Relaxed structures: Ca5Ag2Al

In Ca5Ag2Al, one Al atom in 4 was replaced by Si, Ge or Sn. All runs used one cell of 32 atoms, in which the atoms and the lattice relaxed.

Ca5Ag2Al (Fmmm), relaxed in r2SCAN:
{"group": "Fmmm", "cell": {"a": 11.357, "b": 11.366, "c": 14.801}, "sites": [["Ag", "8g", 0.1227, 0, 0], ["Ag", "8h", 0, 0.1229, 0.5], ["Al", "8f", 0.25, 0.25, 0.25], ["Ca", "8e", 0.25, 0.25, 0], ["Ca", "16m", 0, 0.1712, 0.145], ["Ca", "16n", 0.1709, 0, 0.355]]}

Ca5Ag2Al (Fmmm), relaxed in PBEsol:
{"group": "Fmmm", "cell": {"a": 11.242, "b": 11.245, "c": 14.557}, "sites": [["Ag", "8g", 0.1237, 0, 0], ["Ag", "8h", 0, 0.1239, 0.5], ["Al", "8f", 0.25, 0.25, 0.25], ["Ca", "8e", 0.25, 0.25, 0], ["Ca", "16m", 0, 0.1701, 0.1449], ["Ca", "16n", 0.1699, 0, 0.3551]]}

Si substituting for Al in Ca5Ag2Al (Fmmm), 1 in 4, relaxed in r2SCAN:
{"group": "C222", "cell": {"a": 11.284, "b": 14.868, "c": 11.257}, "sites": [["Ag", "4k", 0.25, 0.25, 0.628], ["Ag", "4k", 0.25, 0.25, 0.8734], ["Ag", "8l", 0.1273, 0.2489, 0.2492], ["Al", "2a", 0, 0, 0], ["Al", "2c", 0, 0.5, 0.5], ["Al", "2d", 0, 0, 0.5], ["Ca", "4g", 0, 0.2403, 0], ["Ca", "4h", 0, 0.2554, 0.5], ["Ca", "8l", 0.0764, 0.3962, 0.7586], ["Ca", "8l", 0.0793, 0.1043, 0.7478], ["Ca", "8l", 0.241, 0.3964, 0.0772], ["Ca", "8l", 0.2483, 0.1046, 0.4217], ["Si", "2b", 0, 0.5, 0]]}

Si substituting for Al in Ca5Ag2Al (Fmmm), 1 in 4, relaxed in PBEsol:
{"group": "C222", "cell": {"a": 11.166, "b": 14.615, "c": 11.146}, "sites": [["Ag", "4k", 0.25, 0.25, 0.6271], ["Ag", "4k", 0.25, 0.25, 0.8745], ["Ag", "8l", 0.1263, 0.2487, 0.2493], ["Al", "2a", 0, 0, 0], ["Al", "2c", 0, 0.5, 0.5], ["Al", "2d", 0, 0, 0.5], ["Ca", "4g", 0, 0.2429, 0], ["Ca", "4h", 0, 0.2542, 0.5], ["Ca", "8l", 0.0777, 0.3961, 0.758], ["Ca", "8l", 0.0804, 0.1046, 0.7485], ["Ca", "8l", 0.2417, 0.3964, 0.0785], ["Ca", "8l", 0.2488, 0.1048, 0.4206], ["Si", "2b", 0, 0.5, 0]]}

Si substituting for Al in Ca5Ag2Al (Fmmm), 1 in 4, relaxed in HSE06:
{"group": "C222", "cell": {"a": 11.347, "b": 15.134, "c": 11.299}, "sites": [["Ag", "4k", 0.25, 0.25, 0.6274], ["Ag", "4k", 0.25, 0.25, 0.8735], ["Ag", "8l", 0.1271, 0.2487, 0.2491], ["Al", "2a", 0, 0, 0], ["Al", "2c", 0, 0.5, 0.5], ["Al", "2d", 0, 0, 0.5], ["Ca", "4g", 0, 0.2387, 0], ["Ca", "4h", 0, 0.256, 0.5], ["Ca", "8l", 0.0759, 0.3971, 0.7593], ["Ca", "8l", 0.0793, 0.1029, 0.7473], ["Ca", "8l", 0.24, 0.3974, 0.0766], ["Ca", "8l", 0.2479, 0.1034, 0.4217], ["Si", "2b", 0, 0.5, 0]]}

Ge substituting for Al in Ca5Ag2Al (Fmmm), 1 in 4, relaxed in r2SCAN:
{"group": "C222", "cell": {"a": 11.29, "b": 14.872, "c": 11.264}, "sites": [["Ag", "4k", 0.25, 0.25, 0.628], ["Ag", "4k", 0.25, 0.25, 0.8734], ["Ag", "8l", 0.1273, 0.2489, 0.2492], ["Al", "2a", 0, 0, 0], ["Al", "2c", 0, 0.5, 0.5], ["Al", "2d", 0, 0, 0.5], ["Ca", "4g", 0, 0.2402, 0], ["Ca", "4h", 0, 0.2549, 0.5], ["Ca", "8l", 0.0766, 0.3959, 0.7578], ["Ca", "8l", 0.0793, 0.1043, 0.7478], ["Ca", "8l", 0.2416, 0.3962, 0.0774], ["Ca", "8l", 0.2485, 0.1046, 0.4217], ["Ge", "2b", 0, 0.5, 0]]}

Ge substituting for Al in Ca5Ag2Al (Fmmm), 1 in 4, relaxed in PBEsol:
{"group": "C222", "cell": {"a": 11.174, "b": 14.621, "c": 11.156}, "sites": [["Ag", "4k", 0.25, 0.25, 0.627], ["Ag", "4k", 0.25, 0.25, 0.8745], ["Ag", "8l", 0.1262, 0.2487, 0.2494], ["Al", "2a", 0, 0, 0], ["Al", "2c", 0, 0.5, 0.5], ["Al", "2d", 0, 0, 0.5], ["Ca", "4g", 0, 0.2428, 0], ["Ca", "4h", 0, 0.2534, 0.5], ["Ca", "8l", 0.0779, 0.3958, 0.7569], ["Ca", "8l", 0.0805, 0.1045, 0.7485], ["Ca", "8l", 0.2427, 0.3961, 0.0788], ["Ca", "8l", 0.2491, 0.1048, 0.4206], ["Ge", "2b", 0, 0.5, 0]]}

Ge substituting for Al in Ca5Ag2Al (Fmmm), 1 in 4, relaxed in HSE06:
{"group": "C222", "cell": {"a": 11.362, "b": 15.128, "c": 11.314}, "sites": [["Ag", "4k", 0.25, 0.25, 0.6275], ["Ag", "4k", 0.25, 0.25, 0.8735], ["Ag", "8l", 0.1271, 0.2489, 0.2493], ["Al", "2a", 0, 0, 0], ["Al", "2c", 0, 0.5, 0.5], ["Al", "2d", 0, 0, 0.5], ["Ca", "4g", 0, 0.2395, 0], ["Ca", "4h", 0, 0.2551, 0.5], ["Ca", "8l", 0.0763, 0.3967, 0.7577], ["Ca", "8l", 0.0792, 0.103, 0.7475], ["Ca", "8l", 0.2415, 0.3971, 0.077], ["Ca", "8l", 0.2482, 0.1035, 0.4218], ["Ge", "2b", 0, 0.5, 0]]}

Sn substituting for Al in Ca5Ag2Al (Fmmm), 1 in 4, relaxed in r2SCAN:
{"group": "C222", "cell": {"a": 11.371, "b": 14.83, "c": 11.351}, "sites": [["Ag", "4k", 0.25, 0.25, 0.6277], ["Ag", "4k", 0.25, 0.25, 0.8727], ["Ag", "8l", 0.1274, 0.2503, 0.2505], ["Al", "2a", 0, 0, 0], ["Al", "2c", 0, 0.5, 0.5], ["Al", "2d", 0, 0, 0.5], ["Ca", "4g", 0, 0.251, 0], ["Ca", "4h", 0, 0.251, 0.5], ["Ca", "8l", 0.0779, 0.1056, 0.75], ["Ca", "8l", 0.0793, 0.3951, 0.7493], ["Ca", "8l", 0.2488, 0.1056, 0.0794], ["Ca", "8l", 0.2494, 0.105, 0.4221], ["Sn", "2b", 0, 0.5, 0]]}

Sn substituting for Al in Ca5Ag2Al (Fmmm), 1 in 4, relaxed in PBEsol:
{"group": "C222", "cell": {"a": 11.247, "b": 14.596, "c": 11.233}, "sites": [["Ag", "4k", 0.25, 0.25, 0.6265], ["Ag", "4k", 0.25, 0.25, 0.8737], ["Ag", "8l", 0.1263, 0.2502, 0.2505], ["Al", "2a", 0, 0, 0], ["Al", "2c", 0, 0.5, 0.5], ["Al", "2d", 0, 0, 0.5], ["Ca", "4g", 0, 0.2514, 0], ["Ca", "4h", 0, 0.2506, 0.5], ["Ca", "8l", 0.0791, 0.1057, 0.7501], ["Ca", "8l", 0.0805, 0.3949, 0.7491], ["Ca", "8l", 0.2486, 0.1057, 0.0804], ["Ca", "8l", 0.2496, 0.1051, 0.4208], ["Sn", "2b", 0, 0.5, 0]]}

Sn substituting for Al in Ca5Ag2Al (Fmmm), 1 in 4, relaxed in HSE06:
{"group": "C222", "cell": {"a": 11.446, "b": 15.062, "c": 11.407}, "sites": [["Ag", "4k", 0.25, 0.25, 0.6272], ["Ag", "4k", 0.25, 0.25, 0.8727], ["Ag", "8l", 0.1273, 0.2504, 0.2504], ["Al", "2a", 0, 0, 0], ["Al", "2c", 0, 0.5, 0.5], ["Al", "2d", 0, 0, 0.5], ["Ca", "4g", 0, 0.2514, 0], ["Ca", "4h", 0, 0.251, 0.5], ["Ca", "8l", 0.0776, 0.1045, 0.75], ["Ca", "8l", 0.0791, 0.396, 0.7489], ["Ca", "8l", 0.2483, 0.1046, 0.0789], ["Ca", "8l", 0.2493, 0.1039, 0.4221], ["Sn", "2b", 0, 0.5, 0]]}
